Relaxed structures: WNb2S6

Hydrostatic pressure was applied to WNb2S6. The atoms and the lattice relaxed at each pressure.

WNb2S6 (P-6m2), at 0.5 GPa, relaxed in r2SCAN+D3(BJ) (VASP):
{"group": "P-6m2", "cell": {"a": 3.269, "c": 18.554}, "sites": [["Nb", "2h", "1/3", "2/3", 0.327], ["S", "2g", 0, 0, 0.242], ["S", "2g", 0, 0, 0.4112], ["S", "2h", "1/3", "2/3", 0.0822], ["W", "1a", 0, 0, 0]]}

WNb2S6 (P-6m2), at 0.5 GPa, relaxed in rev-vdW-DF2 (VASP):
{"group": "P-6m2", "cell": {"a": 3.263, "c": 18.507}, "sites": [["Nb", "2h", "1/3", "2/3", 0.3275], ["S", "2g", 0, 0, 0.2414], ["S", "2g", 0, 0, 0.4127], ["S", "2h", "1/3", "2/3", 0.0833], ["W", "1a", 0, 0, 0]]}

WNb2S6 (P-6m2), at 1 GPa, relaxed in r2SCAN+D3(BJ) (VASP):
{"group": "P-6m2", "cell": {"a": 3.263, "c": 18.423}, "sites": [["Nb", "2h", "1/3", "2/3", 0.3272], ["S", "2g", 0, 0, 0.2416], ["S", "2g", 0, 0, 0.412], ["S", "2h", "1/3", "2/3", 0.0828], ["W", "1a", 0, 0, 0]]}

WNb2S6 (P-6m2), at 1 GPa, relaxed in rev-vdW-DF2 (VASP):
{"group": "P-6m2", "cell": {"a": 3.257, "c": 18.376}, "sites": [["Nb", "2h", "1/3", "2/3", 0.3278], ["S", "2g", 0, 0, 0.2409], ["S", "2g", 0, 0, 0.4136], ["S", "2h", "1/3", "2/3", 0.084], ["W", "1a", 0, 0, 0]]}

WNb2S6 (P-6m2), at 1.5 GPa, relaxed in r2SCAN+D3(BJ) (VASP):
{"group": "P-6m2", "cell": {"a": 3.258, "c": 18.306}, "sites": [["Nb", "2h", "1/3", "2/3", 0.3275], ["S", "2g", 0, 0, 0.2413], ["S", "2g", 0, 0, 0.4128], ["S", "2h", "1/3", "2/3", 0.0833], ["W", "1a", 0, 0, 0]]}

WNb2S6 (P-6m2), at 1.5 GPa, relaxed in rev-vdW-DF2 (VASP):
{"group": "P-6m2", "cell": {"a": 3.252, "c": 18.263}, "sites": [["Nb", "2h", "1/3", "2/3", 0.328], ["S", "2g", 0, 0, 0.2405], ["S", "2g", 0, 0, 0.4143], ["S", "2h", "1/3", "2/3", 0.0845], ["W", "1a", 0, 0, 0]]}

WNb2S6 (P-6m2), at 2 GPa, relaxed in r2SCAN+D3(BJ) (VASP):
{"group": "P-6m2", "cell": {"a": 3.253, "c": 18.203}, "sites": [["Nb", "2h", "1/3", "2/3", 0.3277], ["S", "2g", 0, 0, 0.2409], ["S", "2g", 0, 0, 0.4134], ["S", "2h", "1/3", "2/3", 0.0838], ["W", "1a", 0, 0, 0]]}

WNb2S6 (P-6m2), at 2 GPa, relaxed in rev-vdW-DF2 (VASP):
{"group": "P-6m2", "cell": {"a": 3.247, "c": 18.156}, "sites": [["Nb", "2h", "1/3", "2/3", 0.3282], ["S", "2g", 0, 0, 0.2402], ["S", "2g", 0, 0, 0.415], ["S", "2h", "1/3", "2/3", 0.0851], ["W", "1a", 0, 0, 0]]}
